Relaxed structures: Mg2SiO4

In Mg2SiO4, one Si atom in 6 was replaced by Cr or Sn. All runs used one cell of 42 atoms, in which the atoms and the lattice relaxed.

Mg2SiO4 (Cmc21), relaxed in r2SCAN+rVV10:
{"group": "Cmc2_1", "cell": {"a": 2.759, "b": 9.351, "c": 9.347}, "sites": [["Mg", "4a", 0, 0.1096, 0.5009], ["Mg", "4a", 0, 0.3616, 0.3313], ["O", "4a", 0, 0.006, 0.2469], ["O", "4a", 0, 0.2483, 0.139], ["O", "4a", 0, 0.2945, 0.8584], ["O", "4a", 0, 0.4548, 0.5223], ["Si", "4a", 0, 0.3729, 0.6859]]}

Mg2SiO4 (Cmc21), relaxed in HISS:
{"group": "Cmc2_1", "cell": {"a": 2.746, "b": 9.332, "c": 9.322}, "sites": [["Mg", "4a", 0, 0.1093, 0.5], ["Mg", "4a", 0, 0.3615, 0.3313], ["O", "4a", 0, 0.0068, 0.2471], ["O", "4a", 0, 0.2469, 0.1394], ["O", "4a", 0, 0.2947, 0.8577], ["O", "4a", 0, 0.4549, 0.5231], ["Si", "4a", 0, 0.3731, 0.6861]]}

Cr substituting for Si in Mg2SiO4 (Cmc21), 1 in 6, spin-polarized, relaxed in HSE06:
42
Lattice="4.1632 -4.7019 -0.0152 -4.1632 -4.7019 -0.0152 0 -0.0303 -9.4028" pbc="T T T"
Mg 1.388 -3.754 -9.326
O -1.387 -7.493 -8.09
O 1.388 -7.487 -8.087
O -0.001 -2.791 -8.075
Mg -2.775 -6.035 -7.787
Mg -0.004 -6.031 -7.83
Mg 2.779 -6.031 -7.83
O 1.388 -4.662 -7.067
O -0.001 -9.365 -7.046
O -1.387 -4.663 -7.031
Si -2.775 -3.524 -6.462
Si -0.003 -3.532 -6.463
Si 2.778 -3.532 -6.463
O -0.003 -7.108 -6.042
O -1.385 -2.406 -6.027
O 1.388 -2.417 -6.04
O -2.775 -4.295 -4.929
O 0.006 -4.303 -4.943
O 2.77 -4.303 -4.943
Mg -1.382 -5.733 -4.722
Mg 1.388 -5.736 -4.701
Mg -0.005 -1.031 -4.706
O 1.388 -1.997 -3.459
O 0.006 -6.643 -3.4
O -1.394 -1.941 -3.385
Mg -2.775 -3.406 -3.128
Mg 0 -3.404 -3.143
Mg 2.775 -3.404 -3.143
O -1.322 -4.757 -2.365
O 4.098 -4.757 -2.365
O 1.388 -4.777 -2.344
Si 0.017 -5.895 -1.778
Si 2.758 -5.895 -1.778
Cr -2.775 -5.902 -1.745
O -1.292 -7.061 -1.323
O 1.388 -7.022 -1.34
O -0.096 -2.359 -1.308
O -0.007 -5.123 -0.231
O 2.783 -5.123 -0.231
O -2.775 -5.091 -0.149
Mg -0.016 -8.337 -0.027
Mg -1.371 -3.635 -0.012

Cr substituting for Si in Mg2SiO4 (Cmc21), 1 in 6, spin-polarized, relaxed in PBEsol:
42
Lattice="4.1801 -4.7111 -0.0168 -4.1801 -4.7111 -0.0168 0 -0.0335 -9.4274" pbc="T T T"
Mg 1.393 -3.737 -9.401
O -1.392 -7.511 -8.118
O 1.393 -7.503 -8.111
O -0.001 -2.8 -8.102
Mg -0.003 -6.041 -7.853
Mg 2.789 -6.041 -7.853
Mg -2.787 -6.05 -7.812
O 0 -9.39 -7.063
O 1.393 -4.679 -7.075
O -1.393 -4.679 -7.046
Si -2.787 -3.531 -6.476
Si -0.001 -3.541 -6.48
Si 2.787 -3.541 -6.48
O -0.004 -7.112 -6.055
O 1.393 -2.413 -6.053
O -1.39 -2.401 -6.038
O 0.005 -4.313 -4.95
O 2.781 -4.313 -4.95
O -2.787 -4.302 -4.936
Mg -1.388 -5.75 -4.749
Mg 1.393 -5.758 -4.733
Mg -0.005 -1.039 -4.733
O 1.393 -2.002 -3.478
O 0.007 -6.659 -3.412
O -1.4 -1.948 -3.395
Mg 0.002 -3.413 -3.154
Mg 2.784 -3.413 -3.154
Mg -2.787 -3.425 -3.128
O -1.325 -4.768 -2.368
O 4.111 -4.768 -2.368
O 1.393 -4.779 -2.343
Cr -2.787 -5.919 -1.757
Si 0.014 -5.907 -1.782
Si 2.772 -5.907 -1.782
O -1.299 -7.083 -1.324
O 1.393 -7.046 -1.338
O -0.094 -2.372 -1.307
O -0.008 -5.132 -0.229
O 2.795 -5.132 -0.229
O -2.787 -5.104 -0.145
Mg -0.011 -8.354 -0.031
Mg -1.382 -3.643 -0.014

Cr substituting for Si in Mg2SiO4 (Cmc21), 1 in 6, spin-polarized, relaxed in r2SCAN:
42
Lattice="4.1701 -4.7017 -0.0168 -4.1701 -4.7017 -0.0168 0 -0.0334 -9.4177" pbc="T T T"
Mg 1.39 -3.739 -9.369
O -1.389 -7.493 -8.106
O 1.39 -7.484 -8.099
O -0.001 -2.791 -8.089
Mg -2.78 -6.035 -7.8
Mg -0.003 -6.028 -7.844
Mg 2.783 -6.028 -7.844
O -0.001 -9.369 -7.058
O 1.39 -4.667 -7.074
O -1.389 -4.667 -7.041
Si -2.78 -3.523 -6.47
Si -0.002 -3.533 -6.473
Si 2.782 -3.533 -6.473
O -0.004 -7.102 -6.051
O -1.386 -2.4 -6.034
O 1.39 -2.411 -6.049
O 0.006 -4.304 -4.95
O 2.774 -4.304 -4.95
O -2.78 -4.294 -4.935
Mg -1.384 -5.74 -4.74
Mg 1.39 -5.746 -4.721
Mg -0.006 -1.038 -4.724
O 1.39 -2.004 -3.475
O 0.006 -6.648 -3.408
O -1.396 -1.946 -3.391
Mg 0.002 -3.408 -3.151
Mg 2.778 -3.408 -3.151
Mg -2.78 -3.415 -3.129
O -1.319 -4.757 -2.371
O 4.099 -4.757 -2.371
O 1.39 -4.775 -2.345
Cr -2.78 -5.906 -1.753
Si 0.016 -5.897 -1.781
Si 2.764 -5.897 -1.781
O -1.29 -7.073 -1.323
O 1.39 -7.028 -1.341
O -0.101 -2.371 -1.306
O -0.008 -5.123 -0.232
O 2.788 -5.123 -0.232
O -2.78 -5.088 -0.141
Mg -0.014 -8.332 -0.03
Mg -1.376 -3.631 -0.013

Cr substituting for Si in Mg2SiO4 (Cmc21), 1 in 6, spin-polarized, relaxed in r2SCAN+rVV10:
42
Lattice="4.1619 -4.6886 -0.0159 -4.1619 -4.6886 -0.0159 0 -0.0318 -9.3989" pbc="T T T"
Mg 1.387 -3.717 -9.371
O -1.387 -7.471 -8.09
O 1.387 -7.461 -8.082
O -0.001 -2.782 -8.074
Mg -2.775 -6.017 -7.785
Mg -0.003 -6.007 -7.827
Mg 2.778 -6.007 -7.827
O 1.387 -4.654 -7.053
O 0 -9.342 -7.04
O -1.387 -4.653 -7.024
Si -2.775 -3.512 -6.455
Si -0.001 -3.521 -6.459
Si 2.775 -3.521 -6.459
O -0.004 -7.074 -6.034
O -1.384 -2.386 -6.018
O 1.387 -2.397 -6.033
O -2.775 -4.28 -4.922
O 0.006 -4.29 -4.937
O 2.769 -4.29 -4.937
Mg -1.382 -5.727 -4.737
Mg 1.387 -5.736 -4.722
Mg -0.006 -1.039 -4.721
O 1.387 -1.998 -3.469
O 0.006 -6.629 -3.4
O -1.394 -1.94 -3.384
Mg -2.775 -3.408 -3.12
Mg 0.002 -3.4 -3.145
Mg 2.773 -3.4 -3.145
O -1.317 -4.741 -2.362
O 4.092 -4.741 -2.362
O 1.387 -4.758 -2.334
Si 0.015 -5.881 -1.775
Si 2.759 -5.881 -1.775
Cr -2.775 -5.89 -1.749
O -1.29 -7.059 -1.317
O 1.387 -7.014 -1.334
O -0.098 -2.371 -1.301
O -0.009 -5.11 -0.228
O 2.783 -5.11 -0.228
O -2.775 -5.074 -0.137
Mg -0.013 -8.307 -0.032
Mg -1.374 -3.619 -0.016

Cr substituting for Si in Mg2SiO4 (Cmc21), 1 in 6, spin-polarized, relaxed in HISS:
42
Lattice="4.1443 -4.6806 -0.0138 -4.1443 -4.6806 -0.0138 0 -0.0276 -9.3673" pbc="T T T"
Mg 1.381 -3.726 -9.303
O -1.381 -7.456 -8.052
O 1.381 -7.45 -8.049
O 0 -2.776 -8.038
Mg -2.763 -6.002 -7.757
Mg -0.004 -5.997 -7.8
Mg 2.766 -5.997 -7.8
O -0.001 -9.316 -7.016
O -1.381 -4.635 -7.002
O 1.381 -4.634 -7.034
Si -2.763 -3.505 -6.437
Si -0.002 -3.513 -6.438
Si 2.765 -3.513 -6.438
O -0.002 -7.074 -6.016
O -1.379 -2.393 -6.002
O 1.381 -2.403 -6.014
O -2.763 -4.273 -4.913
O 0.005 -4.281 -4.926
O 2.757 -4.281 -4.926
Mg -1.376 -5.713 -4.707
Mg 1.381 -5.717 -4.691
Mg -0.006 -1.032 -4.693
O 0.006 -6.612 -3.381
O 1.381 -1.987 -3.438
O -1.388 -1.932 -3.367
Mg -2.763 -3.392 -3.119
Mg 0 -3.392 -3.13
Mg 2.763 -3.392 -3.13
O -1.318 -4.738 -2.352
O 4.08 -4.738 -2.352
O 1.381 -4.758 -2.331
Si 0.019 -5.869 -1.769
Si 2.744 -5.869 -1.769
Cr -2.763 -5.873 -1.735
O -1.289 -7.029 -1.314
O 1.381 -6.99 -1.333
O -0.092 -2.348 -1.3
O -0.006 -5.102 -0.232
O 2.769 -5.102 -0.232
O -2.763 -5.068 -0.149
Mg -0.016 -8.296 -0.026
Mg -1.365 -3.616 -0.012

Sn substituting for Si in Mg2SiO4 (Cmc21), 1 in 6, relaxed in HSE06:
42
Lattice="4.2122 -4.7504 -0.0327 -4.2122 -4.7504 -0.0327 0 -0.0651 -9.4637" pbc="T T T"
Mg -0.036 -8.476 -9.493
Mg -1.368 -3.726 -9.461
Mg 1.404 -3.959 -9.201
O -1.407 -7.598 -8.163
O 1.404 -7.565 -8.143
O 0.003 -2.848 -8.13
Mg -0.016 -6.134 -7.891
Mg 2.824 -6.134 -7.891
Mg -2.808 -6.108 -7.828
O 1.404 -4.739 -7.169
O -0.009 -9.478 -7.115
O -1.395 -4.727 -7.082
Si -2.808 -3.572 -6.517
Si -0.011 -3.586 -6.516
Si 2.819 -3.586 -6.516
O -0.013 -7.219 -6.113
O -1.391 -2.468 -6.081
O 1.404 -2.492 -6.11
O -2.808 -4.356 -4.984
O 0.015 -4.371 -5.011
O 2.794 -4.371 -5.011
Mg -1.389 -5.786 -4.769
Mg 1.404 -5.776 -4.719
Mg -0.015 -1.035 -4.736
O 1.404 -2.084 -3.553
O 0.016 -6.711 -3.474
O -1.42 -1.961 -3.441
Mg -0.019 -3.451 -3.211
Mg 2.827 -3.451 -3.211
Mg -2.808 -3.411 -3.194
O -1.287 -4.796 -2.457
O 4.095 -4.796 -2.457
O 1.404 -4.845 -2.41
Si 0.059 -5.961 -1.828
Si 2.749 -5.961 -1.828
Sn -2.808 -6.003 -1.734
O -1.185 -7.187 -1.36
O 1.404 -7.074 -1.406
O -0.219 -2.436 -1.327
O -0.005 -5.187 -0.265
O 2.813 -5.187 -0.265
O -2.808 -5.029 -0.045

Sn substituting for Si in Mg2SiO4 (Cmc21), 1 in 6, relaxed in PBEsol:
42
Lattice="4.2313 -4.7644 -0.0305 -4.2313 -4.7644 -0.0305 0 -0.0606 -9.4806" pbc="T T T"
Mg -0.034 -8.496 -9.509
Mg -1.376 -3.732 -9.479
Mg 1.41 -3.953 -9.243
O -1.414 -7.614 -8.176
O 1.41 -7.583 -8.158
O 0.004 -2.85 -8.146
Mg -0.015 -6.144 -7.904
Mg 2.836 -6.144 -7.904
Mg -2.821 -6.123 -7.837
O 1.41 -4.75 -7.177
O -0.009 -9.504 -7.123
O -1.402 -4.74 -7.092
Si -2.821 -3.578 -6.525
Si -0.01 -3.592 -6.524
Si 2.831 -3.592 -6.524
O -0.012 -7.225 -6.115
O -1.398 -2.46 -6.084
O 1.41 -2.484 -6.111
O -2.821 -4.366 -4.986
O 0.016 -4.382 -5.013
O 2.805 -4.382 -5.013
Mg -1.395 -5.804 -4.782
Mg -0.015 -1.04 -4.751
Mg 1.41 -5.804 -4.747
O 1.41 -2.09 -3.565
O 0.016 -6.731 -3.479
O -1.427 -1.966 -3.448
Mg -0.017 -3.461 -3.216
Mg 2.838 -3.461 -3.216
Mg -2.821 -3.426 -3.192
O -1.293 -4.807 -2.458
O 4.114 -4.807 -2.458
O 1.41 -4.851 -2.405
Si 0.058 -5.979 -1.827
Si 2.763 -5.979 -1.827
Sn -2.821 -6.024 -1.731
O -1.19 -7.223 -1.355
O 1.41 -7.103 -1.398
O -0.221 -2.458 -1.325
O -0.008 -5.204 -0.258
O 2.829 -5.204 -0.258
O -2.821 -5.042 -0.035

Sn substituting for Si in Mg2SiO4 (Cmc21), 1 in 6, relaxed in r2SCAN:
42
Lattice="4.2196 -4.75 -0.0319 -4.2196 -4.75 -0.0319 0 -0.0633 -9.4729" pbc="T T T"
Mg -0.034 -8.47 -9.502
Mg -1.372 -3.72 -9.47
Mg 1.407 -3.946 -9.223
O -1.409 -7.592 -8.169
O 1.407 -7.559 -8.149
O 0.003 -2.842 -8.137
Mg -0.016 -6.126 -7.898
Mg 2.829 -6.126 -7.898
Mg -2.813 -6.103 -7.834
O 1.407 -4.738 -7.176
O -0.009 -9.476 -7.12
O -1.398 -4.726 -7.088
Si -2.813 -3.568 -6.521
Si -0.011 -3.581 -6.52
Si 2.824 -3.581 -6.52
O -0.013 -7.207 -6.114
O -1.394 -2.457 -6.082
O 1.407 -2.481 -6.112
O -2.813 -4.354 -4.987
O 0.015 -4.37 -5.014
O 2.798 -4.37 -5.014
Mg -1.391 -5.791 -4.779
Mg 1.407 -5.786 -4.737
Mg -0.016 -1.041 -4.747
O 1.407 -2.087 -3.56
O 0.016 -6.714 -3.476
O -1.423 -1.964 -3.444
Mg -0.017 -3.455 -3.213
Mg 2.831 -3.455 -3.213
Mg -2.813 -3.417 -3.193
O -1.291 -4.794 -2.459
O 4.104 -4.794 -2.459
O 1.407 -4.842 -2.409
Si 0.059 -5.963 -1.827
Si 2.754 -5.963 -1.827
Sn -2.813 -6.005 -1.734
O -1.188 -7.196 -1.357
O 1.407 -7.08 -1.401
O -0.219 -2.446 -1.325
O -0.006 -5.188 -0.262
O 2.819 -5.188 -0.262
O -2.813 -5.028 -0.04

Sn substituting for Si in Mg2SiO4 (Cmc21), 1 in 6, relaxed in r2SCAN+rVV10:
42
Lattice="4.2106 -4.7358 -0.0307 -4.2106 -4.7358 -0.0307 0 -0.0608 -9.4519" pbc="T T T"
Mg -0.032 -8.439 -9.481
Mg -1.372 -3.704 -9.451
Mg 1.404 -3.922 -9.221
O -1.406 -7.564 -8.15
O 1.404 -7.532 -8.13
O 0.003 -2.828 -8.119
Mg -0.015 -6.101 -7.881
Mg 2.823 -6.101 -7.881
Mg -2.807 -6.081 -7.815
O 1.404 -4.72 -7.156
O -0.008 -9.445 -7.102
O -1.395 -4.709 -7.071
Si -2.807 -3.555 -6.505
Si -0.009 -3.568 -6.504
Si 2.816 -3.568 -6.504
O -0.012 -7.176 -6.095
O 1.404 -2.463 -6.093
O -1.392 -2.44 -6.064
O 0.015 -4.356 -5
O 2.792 -4.356 -5
O -2.807 -4.339 -4.973
Mg -1.389 -5.779 -4.773
Mg 1.404 -5.78 -4.741
Mg -0.015 -1.043 -4.743
O 1.404 -2.082 -3.553
O 0.016 -6.696 -3.466
O -1.42 -1.96 -3.435
Mg -2.807 -3.412 -3.182
Mg -0.016 -3.447 -3.206
Mg 2.823 -3.447 -3.206
O -1.289 -4.779 -2.45
O 1.404 -4.824 -2.396
O 4.096 -4.779 -2.45
Si 0.058 -5.946 -1.821
Si 2.749 -5.946 -1.821
Sn -2.807 -5.989 -1.728
O 1.404 -7.066 -1.392
O -1.189 -7.182 -1.349
O -0.215 -2.447 -1.319
O -0.008 -5.174 -0.258
O 2.815 -5.174 -0.258
O -2.807 -5.014 -0.036

Sn substituting for Si in Mg2SiO4 (Cmc21), 1 in 6, relaxed in HISS:
42
Lattice="4.1908 -4.7269 -0.0317 -4.1908 -4.7269 -0.0317 0 -0.063 -9.4289" pbc="T T T"
Mg -0.033 -8.426 -9.461
Mg -1.364 -3.699 -9.43
Mg 1.397 -3.928 -9.179
O -1.4 -7.558 -8.127
O 1.397 -7.525 -8.105
O 0.003 -2.831 -8.095
Mg -0.016 -6.097 -7.862
Mg 2.81 -6.097 -7.862
Mg -2.794 -6.071 -7.799
O -0.008 -9.424 -7.084
O -1.389 -4.697 -7.053
O 1.397 -4.708 -7.139
Si -2.794 -3.552 -6.492
Si -0.01 -3.566 -6.492
Si 2.804 -3.566 -6.492
O -0.012 -7.18 -6.087
O -1.385 -2.454 -6.055
O 1.397 -2.477 -6.086
O -2.794 -4.332 -4.968
O 0.015 -4.349 -4.995
O 2.779 -4.349 -4.995
Mg -1.382 -5.767 -4.759
Mg 1.397 -5.758 -4.713
Mg -0.015 -1.04 -4.728
O 0.015 -6.679 -3.453
O 1.397 -2.073 -3.535
O -1.412 -1.952 -3.422
Mg -2.794 -3.399 -3.181
Mg -0.018 -3.44 -3.199
Mg 2.812 -3.44 -3.199
O -1.281 -4.776 -2.44
O 1.397 -4.824 -2.394
O 4.075 -4.776 -2.44
Si 0.058 -5.932 -1.819
Si 2.736 -5.932 -1.819
Sn -2.794 -5.973 -1.728
O -1.186 -7.148 -1.351
O 1.397 -7.039 -1.397
O -0.211 -2.421 -1.319
O -0.005 -5.163 -0.264
O 2.798 -5.163 -0.264
O -2.794 -5.008 -0.049
